Crystal record: ZrMo2CN2 (Imm2)

ZrMo2CN2 was built from ZrNb2CN2 (Imm2; itself made from NbN by substitution) by replacing Nb by Mo.

We optimised the atoms and lattice with plane-wave r2SCAN, keeping the symmetry. For comparison we relaxed it with PBEsol.

Computing times, on virtual CPUs of a shared AMD EPYC server
Method | k-points | One run
r2SCAN | 13×13×13 | 3.3 min on 1 CPU
PBEsol | 13×13×13 | 1.8 min on 1 CPU
r2SCAN+rVV10 | 13×13×13 | 90 s on 1 CPU
HSE06 | 11×11×11 | 59 s on 8 CPUs
PBEsol+DMFT (w2dynamics) | 12×12×12 | not given
One run is the wall time to compute the 6-atom cell from scratch, at fixed geometry with those k-points, plus any analysis of its bands, orbitals and charges, which differs between methods. DMFT's k-points and times are for primitive cells, which can have fewer atoms, and one run covers its bands and all the iterations of its loop.

A machine-learned potential finds that this structure, once disturbed, distorts and gains at least 28 meV per atom. The formation energy's elemental references include diamond-cubic C. The plasma energy is the unscreened one, from the bands' slopes on the Fermi surface, which was sampled on a fine grid of its own, and not on the k-mesh. It is not the plasmon's energy, which is shifted by transitions between bands. Among metals that have been measured, Drude fits to optical data mostly come within 10% of such values for simple and noble metals. They are up to about 40% lower for transition metals and their compounds, and lower still for strongly correlated ones. The mean over directions is a root mean square. The product ρλ of resistivity and mean free path follows from the Fermi surface alone, which was sampled on a fine grid of its own, and not on the k-mesh. It assumes one mean free path λ for all electrons, and gives neither ρ nor λ by itself. The smaller it is, the less resistivity a thin film's or wire's surfaces add. As a guide to real films it is rough: among metals that have been measured, fits to resistivity against thickness match it for some, and are larger for most, at times tenfold. The mean over directions is a harmonic one.

data_ZrMo2CN2
_symmetry_space_group_name_H-M 'Imm2'
_symmetry_Int_Tables_number 44
_cell_length_a 3.113
_cell_length_b 4.336
_cell_length_c 9.86
_cell_angle_alpha 90
_cell_angle_beta 90
_cell_angle_gamma 90
loop_
_atom_site_label
_atom_site_fract_x
_atom_site_fract_y
_atom_site_fract_z
C1 0 0 0.0013
N1 0 0 0.3282
N2 0 0 0.6521
Zr1 0.5 0 0.1663
Mo1 0.5 0 0.4892
Mo2 0 0.5 0.3629

At 0 K, PBEsol finds it unstable, with imaginary vibration at the zone centre (down to 149i cm⁻¹).

Property | r2SCAN | PBEsol
Formation energy (eV/atom) | −0.671 | −0.683
Volume per atom (Å³) | 11.09 | 10.83
Drude plasma energy (mean over directions), in eV | 4.97 | 5.13
Resistivity times mean free path, ρλ (mean over directions), in 10⁻¹⁶ Ω m² | 11.03 | 10.56

It has no band gap in r2SCAN, and the states at the Fermi level are mainly Mo d. It has none in HSE06 either. Dynamical mean-field theory (PBEsol+DMFT in w2dynamics; U = 3.7 eV and J = 0.53 eV on Mo d; a static U of 6 eV on N p) describes the paramagnet at 600 K. Such results depend on U and J, and some true Mott insulators stay metals. The paramagnet is a Fermi liquid. It has a mass enhancement of 1.2 and no large unscreened d moment.